Relaxed structures: SrBaZr2O6

A uniaxial stress strained SrBaZr2O6 along [100]. Positive strain is tensile. The atoms and the rest of the lattice relaxed, so that the only stress is the imposed one.

SrBaZr2O6 (P4/mmm), -0.75% uniaxial strain along [100], relaxed in r2SCAN (VASP):
{"group": "Pmmm", "cell": {"a": 4.147, "b": 4.185, "c": 8.368}, "sites": [["Ba", "1c", 0, 0, 0.5], ["O", "1f", 0.5, 0.5, 0], ["O", "1h", 0.5, 0.5, 0.5], ["O", "2r", 0, 0.5, 0.2438], ["O", "2s", 0.5, 0, 0.2432], ["Sr", "1a", 0, 0, 0], ["Zr", "2t", 0.5, 0.5, 0.2467]]}

SrBaZr2O6 (P4/mmm), -0.75% uniaxial strain along [100], relaxed in PBEsol (VASP):
{"group": "Pmmm", "cell": {"a": 4.127, "b": 4.164, "c": 8.326}, "sites": [["Ba", "1c", 0, 0, 0.5], ["O", "1f", 0.5, 0.5, 0], ["O", "1h", 0.5, 0.5, 0.5], ["O", "2r", 0, 0.5, 0.2444], ["O", "2s", 0.5, 0, 0.2439], ["Sr", "1a", 0, 0, 0], ["Zr", "2t", 0.5, 0.5, 0.2472]]}

SrBaZr2O6 (P4/mmm), +0.75% uniaxial strain along [100], relaxed in r2SCAN (VASP):
{"group": "Pmmm", "cell": {"a": 4.172, "b": 4.21, "c": 8.343}, "sites": [["Ba", "1c", 0, 0, 0.5], ["O", "1f", 0.5, 0.5, 0], ["O", "1h", 0.5, 0.5, 0.5], ["O", "2r", 0, 0.5, 0.2439], ["O", "2s", 0.5, 0, 0.2434], ["Sr", "1a", 0, 0, 0], ["Zr", "2t", 0.5, 0.5, 0.2468]]}

SrBaZr2O6 (P4/mmm), +0.75% uniaxial strain along [100], relaxed in PBEsol (VASP):
{"group": "Pmmm", "cell": {"a": 4.152, "b": 4.189, "c": 8.303}, "sites": [["Ba", "1c", 0, 0, 0.5], ["O", "1f", 0.5, 0.5, 0], ["O", "1h", 0.5, 0.5, 0.5], ["O", "2r", 0, 0.5, 0.2446], ["O", "2s", 0.5, 0, 0.244], ["Sr", "1a", 0, 0, 0], ["Zr", "2t", 0.5, 0.5, 0.2472]]}

SrBaZr2O6 (P4/mmm), +1.5% uniaxial strain along [100], relaxed in r2SCAN (VASP):
{"group": "Pmmm", "cell": {"a": 4.166, "b": 4.241, "c": 8.332}, "sites": [["Ba", "1c", 0, 0, 0.5], ["O", "1f", 0.5, 0.5, 0], ["O", "1h", 0.5, 0.5, 0.5], ["O", "2r", 0, 0.5, 0.2442], ["O", "2s", 0.5, 0, 0.2432], ["Sr", "1a", 0, 0, 0], ["Zr", "2t", 0.5, 0.5, 0.2468]]}

SrBaZr2O6 (P4/mmm), +1.5% uniaxial strain along [100], relaxed in PBEsol (VASP):
{"group": "Pmmm", "cell": {"a": 4.146, "b": 4.22, "c": 8.291}, "sites": [["Ba", "1c", 0, 0, 0.5], ["O", "1f", 0.5, 0.5, 0], ["O", "1h", 0.5, 0.5, 0.5], ["O", "2r", 0, 0.5, 0.2449], ["O", "2s", 0.5, 0, 0.2438], ["Sr", "1a", 0, 0, 0], ["Zr", "2t", 0.5, 0.5, 0.2473]]}

SrBaZr2O6 (P4/mmm), +1.5% uniaxial strain along [100], other dimensions held, relaxed in r2SCAN (VASP):
{"group": "Pmmm", "cell": {"a": 4.178, "b": 4.241, "c": 8.356}, "sites": [["Ba", "1c", 0, 0, 0.5], ["O", "1f", 0.5, 0.5, 0], ["O", "1h", 0.5, 0.5, 0.5], ["O", "2r", 0, 0.5, 0.2441], ["O", "2s", 0.5, 0, 0.2432], ["Sr", "1a", 0, 0, 0], ["Zr", "2t", 0.5, 0.5, 0.2468]]}

SrBaZr2O6 (P4/mmm), +1.5% uniaxial strain along [100], other dimensions held, relaxed in PBEsol (VASP):
{"group": "Pmmm", "cell": {"a": 4.158, "b": 4.22, "c": 8.314}, "sites": [["Ba", "1c", 0, 0, 0.5], ["O", "1f", 0.5, 0.5, 0], ["O", "1h", 0.5, 0.5, 0.5], ["O", "2r", 0, 0.5, 0.2449], ["O", "2s", 0.5, 0, 0.2439], ["Sr", "1a", 0, 0, 0], ["Zr", "2t", 0.5, 0.5, 0.2472]]}
